Relaxed structures: HfIr3

In HfIr3, every Ir atom was replaced by Ni or Zn. Each began in the structure of HfIr3, and the atoms and the lattice relaxed within its symmetry.

HfIr3 (Pm-3m), relaxed in SOGGA (VASP):
{"group": "Pm-3m", "cell": {"a": 3.909}, "sites": [["Hf", "1a", 0, 0, 0], ["Ir", "3c", 0, 0.5, 0.5]]}

HfIr3 (Pm-3m), relaxed in revTPSS (VASP):
{"group": "Pm-3m", "cell": {"a": 3.921}, "sites": [["Hf", "1a", 0, 0, 0], ["Ir", "3c", 0, 0.5, 0.5]]}

HfNi3 (Pm-3m), relaxed in SOGGA (VASP):
{"group": "Pm-3m", "cell": {"a": 3.665}, "sites": [["Hf", "1a", 0, 0, 0], ["Ni", "3c", 0, 0.5, 0.5]]}

HfNi3 (Pm-3m), relaxed in optB88-vdW (VASP):
{"group": "Pm-3m", "cell": {"a": 3.722}, "sites": [["Hf", "1a", 0, 0, 0], ["Ni", "3c", 0, 0.5, 0.5]]}

HfNi3 (Pm-3m), relaxed in revTPSS (VASP):
{"group": "Pm-3m", "cell": {"a": 3.672}, "sites": [["Hf", "1a", 0, 0, 0], ["Ni", "3c", 0, 0.5, 0.5]]}

HfNi3 (Pm-3m), relaxed in HISS (our DFT code):
{"group": "Pm-3m", "cell": {"a": 3.681}, "sites": [["Hf", "1a", 0, 0, 0], ["Ni", "3c", 0, 0.5, 0.5]]}

HfZn3 (Pm-3m), relaxed in SOGGA (VASP):
{"group": "Pm-3m", "cell": {"a": 3.962}, "sites": [["Hf", "1a", 0, 0, 0], ["Zn", "3c", 0, 0.5, 0.5]]}

HfZn3 (Pm-3m), relaxed in optB88-vdW (VASP):
{"group": "Pm-3m", "cell": {"a": 4.032}, "sites": [["Hf", "1a", 0, 0, 0], ["Zn", "3c", 0, 0.5, 0.5]]}

HfZn3 (Pm-3m), relaxed in revTPSS (VASP):
{"group": "Pm-3m", "cell": {"a": 3.926}, "sites": [["Hf", "1a", 0, 0, 0], ["Zn", "3c", 0, 0.5, 0.5]]}

HfZn3 (Pm-3m), relaxed in HISS (our DFT code):
{"group": "Pm-3m", "cell": {"a": 4.029}, "sites": [["Hf", "1a", 0, 0, 0], ["Zn", "3c", 0, 0.5, 0.5]]}

HfNi3 (Pm-3m), held on the lattice of HfIr3, spin-polarized, relaxed in r2SCAN (our DFT code):
{"group": "Pm-3m", "cell": {"a": 3.942}, "sites": [["Hf", "1a", 0, 0, 0], ["Ni", "3c", 0, 0.5, 0.5]]}

HfNi3 (Pm-3m), held on the lattice of HfIr3, spin-polarized, relaxed in PBEsol (our DFT code):
{"group": "Pm-3m", "cell": {"a": 3.923}, "sites": [["Hf", "1a", 0, 0, 0], ["Ni", "3c", 0, 0.5, 0.5]]}

HfNi3 (Pm-3m), held on the lattice of HfIr3, spin-polarized, relaxed in SOGGA (VASP):
{"group": "Pm-3m", "cell": {"a": 3.909}, "sites": [["Hf", "1a", 0, 0, 0], ["Ni", "3c", 0, 0.5, 0.5]]}

HfNi3 (Pm-3m), held on the lattice of HfIr3, spin-polarized, relaxed in optB88-vdW (VASP):
{"group": "Pm-3m", "cell": {"a": 3.971}, "sites": [["Hf", "1a", 0, 0, 0], ["Ni", "3c", 0, 0.5, 0.5]]}

HfNi3 (Pm-3m), held on the lattice of HfIr3, spin-polarized, relaxed in revTPSS (VASP):
{"group": "Pm-3m", "cell": {"a": 3.921}, "sites": [["Hf", "1a", 0, 0, 0], ["Ni", "3c", 0, 0.5, 0.5]]}
